ZrRuCoGe (F-43m)

ZrRuCoGe was modelled from ZrRuCoGa (F-43m) by replacing Ga by Ge.

Method
Structure relaxed by r2SCAN in the program VASP. Also run on that structure: the hybrid HSE06 (VASP). Relaxed separately: PBEsol (GPAW).

Computing times, on virtual CPUs of a shared AMD EPYC server
Method | k-points | One run
r2SCAN (VASP) | 10×10×10 | not given
r2SCAN (GPAW) | 10×10×10 | 7.1 min on 6 CPUs
PBEsol (GPAW) | 10×10×10 | 4.1 min on 2 CPUs
SCAN (GPAW) | 10×10×10 | 8.7 min on 4 CPUs
r2SCAN-L (VASP) | 10×10×10 | not given
HSEsol (VASP) | 8×8×8 | not given
HSE06 (VASP) | 8×8×8 | not given
RPA@PBEsol (VASP) | n/a | not given
One run is the wall time to compute the 4-atom cell from scratch, at fixed geometry with those k-points, plus any analysis of its bands, orbitals and charges, which differs between methods. HSEsol (VASP) takes its exact exchange from every second k-point along each axis. HSE06 (VASP) takes its exact exchange from every second k-point along each axis. The RPA's time for a cell covers about twenty starts of its program, on the primitive cell and several k-meshes, which count as one run.

r2SCAN tends to overstate a metal's moments. HSE06 tends to make a metal's bands too wide and its moments too large, so a GGA is often nearer to measurement. Bulk ZrRuCoGe was computed with parallel spins. At its relaxed geometry under PBEsol, one antiparallel start ends within 15 meV per magnetic atom, so the true order is left open. That test may not hold for r2SCAN, which finds much larger moments.

Structure
data_ZrRuCoGe
_symmetry_space_group_name_H-M 'F-43m'
_symmetry_Int_Tables_number 216
_cell_length_a 6.171
_cell_length_b 6.171
_cell_length_c 6.171
_cell_angle_alpha 90
_cell_angle_beta 90
_cell_angle_gamma 90
loop_
_atom_site_label
_atom_site_fract_x
_atom_site_fract_y
_atom_site_fract_z
Co1 0.25 0.25 0.25
Ge1 0 0 0.5
Zr1 0 0 0
Ru1 0.25 0.25 0.75

Properties
Method | Formation energy (eV/atom) | Spin moment per atom (μB) | Volume per atom (Å³) | Bulk modulus (GPa)
r2SCAN | −0.479 | 0.25 | 14.69 | 191
HSE06 | n/a | 0.25 | n/a | n/a
PBEsol | −0.479 | 0.25 | 14.33 | 206

It has no band gap in r2SCAN, and the states at the Fermi level are mainly Ru d and Co d. It has none in HSEsol or HSE06 either.

Stability
At 0 K, PBEsol finds no imaginary vibration at the zone centre. The RPA's numerical error is about 5 meV per atom in a crystal with a clear gap and 15 in one without (40 in a magnetic metal), or at times three times that, so it doesn't resolve smaller differences. Its formation energies count from magnetic elements whose own energies can be 0.1 to 0.2 eV per atom off. In RPA@PBEsol (VASP), at the r2SCAN geometry and so with some strain energy, this crystal's formation energy from the elements is −0.444 eV/atom.